Crystal record: Fe3Co2Pt5 (P2/m)

The starting structure is that of FePt (P4/mmm), with 2/5 of the Fe replaced by Co in one ordered arrangement.

r2SCAN: meta-GGA DFT (VASP), gave the structure
PBEsol: plane-wave DFT (Quantum ESPRESSO), relaxed for itself
SevenNet-0: machine-learned potential, relaxed for itself

Computing times, on virtual CPUs of a shared Intel Xeon server
Method | k-points | One run
r2SCAN (VASP) | 5×13×5 | not given
PBEsol (Quantum ESPRESSO) | 5×13×5 | 6.2 min on 16 CPUs
LAK (VASP) | 5×13×5 | not given
SevenNet-0 | n/a | under 1 s on 1 CPU
One run is the wall time to compute the 10-atom cell from scratch, at fixed geometry with those k-points, plus any analysis of its bands, orbitals and charges, which differs between methods.

r2SCAN tends to overstate a metal's moments. The density of states is a broadened average over interpolated bands, and can be 20% or more from the value at the Fermi level itself. The spins were started parallel, and another order may lie lower.

{"space_group": "P2/m (No. 10)", "abc_angstrom": [6.593, 2.708, 7.932], "angles": [90, 104.43, 90], "sites": [["Fe", "1a", 0, 0, 0], ["Fe", "2m", 0.4072, 0, 0.2029], ["Co", "2m", 0.201, 0, 0.6007], ["Pt", "2n", 0.1005, 0.5, 0.3013], ["Pt", "1h", 0.5, 0.5, 0.5], ["Pt", "2n", 0.702, 0.5, 0.0999]]}

Property | Method and value
Formation energy (eV/atom) | r2SCAN gives −0.273, PBEsol gives −0.164, SevenNet-0 gives −0.091
Spin moment per atom (μB) | r2SCAN gives 1.56, PBEsol gives 1.45
Volume per atom (Å³) | r2SCAN gives 13.71, PBEsol gives 13.23, SevenNet-0 gives 13.47
Bulk modulus (GPa) | SevenNet-0 gives 190
Density of states at E_F (states/eV per atom) | r2SCAN gives 0.64, PBEsol gives 0.83

It has no band gap in r2SCAN, and the states at the Fermi level are mainly Fe d, Co d and Pt d.

At 0 K, SevenNet-0 finds it unstable, with imaginary vibration in a supercell of 80 atoms (down to 34i cm⁻¹).